GdAgOSe (I41md)

GdAgOSe was built from GdAgSSe (I41md; itself made from GdAgSe2 by substitution) by replacing S by O.

The geometry is from PBEsol (VASP, 520 eV cutoff) under symmetry constraints. Values from the machine-learned potential SevenNet-l3i5 follow a separate relaxation.

Computing times, on virtual CPUs of a shared server
Method | k-points | One run
PBEsol (VASP) | 6×6×6 | 7.5 min on 16 CPUs
SevenNet-l3i5 | n/a | under 1 s on 1 CPU
One run is the wall time to compute the 8-atom cell from scratch, at fixed geometry with those k-points, plus any analysis of its bands, orbitals and charges, which differs between methods.

A machine-learned potential finds that this structure, once disturbed, distorts and gains at least 197 meV per atom. PBEsol: Without U the 4f levels lie too near the Fermi level. The spins were started parallel, and another order may lie lower.

Band gap (eV): PBEsol gives 0.67
Formation energy (eV/atom): PBEsol gives −1.499, SevenNet-l3i5 gives −1.471
Spin moment per atom (μB): PBEsol gives 1.75
Volume per atom (Å³): PBEsol gives 18.98, SevenNet-l3i5 gives 20.20

In PBEsol the valence edge is mainly Ag d, Se p and O p; the conduction edge is mainly Gd f and Ag s.

At 0 K, SevenNet-l3i5 finds it unstable, with imaginary vibration at the zone centre (down to 178i cm⁻¹).

{"space_group": "I41md (No. 109)", "abc_angstrom": [5.335, 5.335, 10.668], "angles": [90, 90, 90], "sites": [["O", "4a", 0, 0, 0.9799], ["Se", "4a", 0, 0, 0.4794], ["Ag", "4a", 0, 0, 0.2167], ["Gd", "4a", 0, 0, 0.784]]}

Gd has 3 O at 2.09 to 2.73 and 2 Se at 2.73 Å; Ag has 3 O at 2.53 to 2.67 and 3 Se at 2.67 to 2.80 Å.